Crystal record: Sc4SbTe2Se (I4/mmm)

This crystal was derived from Sc4BiTe3 (I4/mmm) by replacing 33.3% of the Te by Se in an ordered pattern, then replacing Bi by Sb.

We optimised the atoms and lattice with plane-wave r2SCAN in VASP, keeping the symmetry. For comparison we relaxed it with PBEsol (VASP), the machine-learned potential MACE-MPA-0 and SOGGA (VASP).

Computing times, on virtual CPUs of a shared Intel Xeon server
Method | k-points | One run
r2SCAN (VASP) | 9×9×9 | 3.5 min on 6 CPUs
PBEsol (VASP) | 9×9×9 | 3.1 min on 2 CPUs
SOGGA (VASP) | 9×9×9 | 3 min on 2 CPUs
MACE-MPA-0 | n/a | under 1 s on 1 CPU
One run is the wall time to compute the 8-atom cell from scratch, at fixed geometry with those k-points, plus any analysis of its bands, orbitals and charges, which differs between methods.

SOGGA is a GGA for solids, which keeps the gradient expansion to second order. The density of states is a broadened average over interpolated bands, and can be 20% or more from the value at the Fermi level itself.

The crystal is tetragonal (I4/mmm). Its primitive cell in POSCAR format:
Sc4SbTe2Se
1.0
-2.9021 2.9021 5.784
2.9021 -2.9021 5.784
2.9021 2.9021 -5.784
Sc Se Te Sb
4 1 2 1
Direct
0.5 0 0.5
0 0.5 0.5
0.2596 0.2596 0
0.7404 0.7404 0
0.5 0.5 0
0.75 0.25 0.5
0.25 0.75 0.5
0 0 0

At 0 K, MACE-MPA-0 finds it unstable, with imaginary vibration in a supercell of 64 atoms (down to 45i cm⁻¹).

Property | Method and value
Formation energy (eV/atom) | r2SCAN gives −1.354, PBEsol gives −1.221, MACE-MPA-0 gives −1.186, SOGGA gives −1.208
Volume per atom (Å³) | r2SCAN gives 24.36, PBEsol gives 23.37, MACE-MPA-0 gives 24.31, SOGGA gives 23.10
Bulk modulus (GPa) | MACE-MPA-0 gives 64
Density of states at E_F (states/eV per atom) | r2SCAN gives 0.62, PBEsol gives 0.58, SOGGA gives 0.56

It has no band gap in r2SCAN, and the states at the Fermi level are mainly Sc d.